Relaxed structures: CoCu

Films of CoCu with (100) faces were cut to different thicknesses. Each has the bulk's composition, and bare surfaces. Indices refer to the conventional cell of the ordered crystal (C2/m). On the cubic axes of the simpler crystal in which Co and Cu aren't told apart, (100) is of the type {111}. The in-plane lattice was held at the bulk's, and all atoms relaxed.

CoCu (C2/m), spin-polarized, relaxed in PBEsol (VASP):
{"group": "C2/m", "cell": {"a": 8.18, "b": 2.458, "c": 4.377, "beta": 99.26}, "sites": [["Co", "4i", 0.1274, 0.5, 0.8945], ["Cu", "4i", 0.1241, 0, 0.3841]]}

The (100) surface of CoCu (C2/m), 4.0 Å film, spin-polarized, relaxed in PBEsol (VASP):
4
Lattice="2.4585 0 0 0 4.3766 0 0 0 15.0386" pbc="T T F"
Cu 0 1.576 6.46
Co 1.229 3.768 6.594
Co 0 4.326 8.444
Cu 1.229 2.141 8.579

The (100) surface of CoCu (C2/m), 8.1 Å film, spin-polarized, relaxed in PBEsol (VASP):
8
Lattice="2.4585 0 0 0 4.3766 0 0 0 19.087" pbc="T T F"
Cu 0 1.58 6.434
Co 1.229 3.791 6.613
Cu 1.229 2.183 8.52
Co 0 4.353 8.528
Cu 1.229 0.875 10.567
Co 0 3.081 10.559
Co 1.229 3.644 12.474
Cu 0 1.478 12.653

The (100) surface of CoCu (C2/m), 12.1 Å film, spin-polarized, relaxed in PBEsol (VASP):
12
Lattice="2.4585 0 0 0 4.3766 0 0 0 23.1355" pbc="T T F"
Cu 0 1.577 6.446
Co 1.229 3.788 6.618
Cu 1.229 2.187 8.53
Co 0 4.348 8.533
Cu 1.229 0.862 10.552
Co 0 3.086 10.581
Cu 0 1.537 12.584
Co 1.229 3.69 12.554
Cu 0 0.212 14.605
Co 1.229 2.427 14.603
Co 0 2.987 16.517
Cu 1.229 0.821 16.689

The (100) surface of CoCu (C2/m), 16.2 Å film, spin-polarized, relaxed in PBEsol (VASP):
16
Lattice="2.4585 0 0 0 4.3766 0 0 0 27.1839" pbc="T T F"
Cu 0 1.574 6.45
Co 1.229 3.786 6.624
Cu 1.229 2.183 8.534
Co 0 4.346 8.538
Cu 1.229 0.86 10.559
Co 0 3.084 10.583
Cu 0 1.541 12.592
Co 1.229 3.686 12.56
Cu 0 0.198 14.592
Co 1.229 2.43 14.624
Cu 1.229 0.88 16.625
Co 0 3.032 16.601
Co 0 1.77 18.646
Cu 1.229 3.932 18.65
Co 1.229 2.33 20.56
Cu 0 0.165 20.734
